NaLaTi2O6 (Fm-3m)

This crystal was modelled from NaLaHf2O6 (Fm-3m) by replacing Hf by Ti.

VASP relaxed the cell in r2SCAN, with PBE PAW potentials (O, Na_pv, Ti_sv, La), a 520 eV cutoff, Gaussian smearing of 0.02 eV. That geometry also served for the hybrid HSE06 (VASP). A copy was also relaxed with PBE (VASP).

Computing times, on virtual CPUs of a shared server
Method | k-points | One run
r2SCAN (VASP) | 6×6×6 | 2.6 min on 1 CPU
PBE (VASP) | 6×6×6 | 78 s on 1 CPU
rSCAN (VASP) | 6×6×6 | 3.7 min on 1 CPU
HSE06 (VASP) | 3×3×3 | 9.1 min on 1 CPU
One run is the wall time to compute the 10-atom cell from scratch, at fixed geometry with those k-points, plus any analysis of its bands, orbitals and charges, which differs between methods.

A machine-learned potential finds that this structure, once disturbed, distorts and gains at least 31 meV per atom.

The crystal is cubic (Fm-3m). Its primitive cell in JSON:
{"lattice_angstrom": [[0.0, 3.8749, 3.8749], [3.8749, 0.0, 3.8749], [3.8749, 3.8749, 0.0]], "species": ["O", "O", "O", "O", "O", "O", "Na", "La", "Ti", "Ti"], "fractional": [[0.5, 0.5, 0.0], [0.0, 0.0, 0.5], [0.0, 0.5, 0.5], [0.5, 0.0, 0.0], [0.5, 0.0, 0.5], [0.0, 0.5, 0.0], [0.5, 0.5, 0.5], [0.0, 0.0, 0.0], [0.25, 0.25, 0.25], [0.75, 0.75, 0.75]]}

At 0 K, PBE finds it unstable, with imaginary vibration at the zone centre (down to 176i cm⁻¹).

Property | r2SCAN | HSE06 | PBE
Band gap (eV) | 2.24 | 3.22 | 1.78
Formation energy (eV/atom) | −3.344 | n/a | −3.023
Volume per atom (Å³) | 11.64 | n/a | 11.86
Bulk modulus (GPa) | n/a | n/a | 180

In r2SCAN the gap is direct; the valence edge is mainly O p; the conduction edge is mainly Ti d. r2SCAN in the program GPAW has no result, as it didn't converge within the allowed steps.

A sample of this composition has been made, with a cell that fits R-3c (Jimenez et al., 2009).